Relaxed structures: WIr3

In WIr3, a fraction x of the W atoms was replaced by Mn. Every composition used one cell of 8 atoms with 2 of these sites, and the atoms and the lattice relaxed.

WIr3 (P63/mmc), relaxed in r2SCAN (our DFT code):
{"group": "P6_3/mmc", "cell": {"a": 5.51, "c": 4.396}, "sites": [["Ir", "6h", 0.1664, 0.3328, 0.75], ["W", "2c", "1/3", "2/3", 0.25]]}

WIr3 (P63/mmc), relaxed in vdW-DF2 (VASP):
{"group": "P6_3/mmc", "cell": {"a": 5.694, "c": 4.534}, "sites": [["Ir", "6h", 0.1671, 0.3341, 0.75], ["W", "2c", "1/3", "2/3", 0.25]]}

WIr3 (P63/mmc), relaxed in HSEsol (our DFT code):
{"group": "P6_3/mmc", "cell": {"a": 5.451, "c": 4.354}, "sites": [["Ir", "6h", 0.166, 0.3321, 0.75], ["W", "2c", "1/3", "2/3", 0.25]]}

WIr3 (P63/mmc), relaxed in HSE06 (our DFT code):
{"group": "P6_3/mmc", "cell": {"a": 5.482, "c": 4.378}, "sites": [["Ir", "6h", 0.1661, 0.3322, 0.75], ["W", "2c", "1/3", "2/3", 0.25]]}

MnWIr6 (P-6m2), spin-polarized, not the ground state, relaxed in PBEsol (our DFT code):
{"group": "P-6m2", "cell": {"a": 5.443, "c": 4.341}, "sites": [["Ir", "3j", 0.5013, 0.0026, 0], ["Ir", "3k", 0.3293, 0.1647, 0.5], ["Mn", "1a", 0, 0, 0], ["W", "1d", "1/3", "2/3", 0.5]]}

MnWIr6 (P-6m2), spin-polarized, not the ground state, relaxed in vdW-DF2 (VASP):
{"group": "P-6m2", "cell": {"a": 5.658, "c": 4.503}, "sites": [["Ir", "3j", 0.5007, 0.0014, 0], ["Ir", "3k", 0.3292, 0.1646, 0.5], ["Mn", "1a", 0, 0, 0], ["W", "1d", "1/3", "2/3", 0.5]]}

MnWIr6 (P-6m2), spin-polarized, not the ground state, relaxed in HSEsol (our DFT code):
{"group": "P-6m2", "cell": {"a": 5.434, "c": 4.343}, "sites": [["Ir", "3j", 0.5019, 0.0037, 0], ["Ir", "3k", 0.3324, 0.1662, 0.5], ["Mn", "1a", 0, 0, 0], ["W", "1d", "1/3", "2/3", 0.5]]}

MnWIr6 (P-6m2), spin-polarized, not the ground state, relaxed in HSE06 (our DFT code):
{"group": "P-6m2", "cell": {"a": 5.469, "c": 4.372}, "sites": [["Ir", "3j", 0.5018, 0.0037, 0], ["Ir", "3k", 0.3327, 0.1664, 0.5], ["Mn", "1a", 0, 0, 0], ["W", "1d", "1/3", "2/3", 0.5]]}

MnIr3 (P63/mmc), spin-polarized, not the ground state, relaxed in vdW-DF2 (VASP):
{"group": "P6_3/mmc", "cell": {"a": 5.6, "c": 4.442}, "sites": [["Ir", "6h", 0.1692, 0.3385, 0.75], ["Mn", "2c", "1/3", "2/3", 0.25]]}

MnIr3 (P63/mmc), spin-polarized, not the ground state, relaxed in HSEsol (our DFT code):
{"group": "P6_3/mmc", "cell": {"a": 5.437, "c": 4.297}, "sites": [["Ir", "6h", 0.1684, 0.3367, 0.75], ["Mn", "2c", "1/3", "2/3", 0.25]]}
